Relaxed structures: GaAl3N4

In GaAl3N4, a fraction x of the Ga atoms was replaced by B. Every composition used one cell of 16 atoms with 2 of these sites, and the atoms and the lattice relaxed.

BAl3N4 (Cm), unstable to distortion according to a learned potential, relaxed in PBE (VASP):
{"group": "Cm", "cell": {"a": 10.967, "b": 2.999, "c": 10.385, "beta": 117.88}, "sites": [["Al", "2a", 0.0011, 0, 0.174], ["Al", "2a", 0.2377, 0.5, 0.6986], ["Al", "2a", 0.2465, 0, 0.9554], ["Al", "2a", 0.2523, 0, 0.4619], ["Al", "2a", 0.2581, 0.5, 0.2181], ["Al", "2a", 0.4991, 0, 0.9045], ["B", "2a", 0.0058, 0, 0.6652], ["B", "2a", 0.0099, 0.5, 0.434], ["N", "2a", 0.1698, 0, 0.752], ["N", "2a", 0.172, 0.5, 0.5017], ["N", "2a", 0.1908, 0.5, 0.0151], ["N", "2a", 0.1916, 0, 0.2646], ["N", "2a", 0.4382, 0, 0.0478], ["N", "2a", 0.4383, 0.5, 0.7756], ["N", "2a", 0.4532, 0.5, 0.3325], ["N", "2a", 0.4557, 0, 0.559]]}
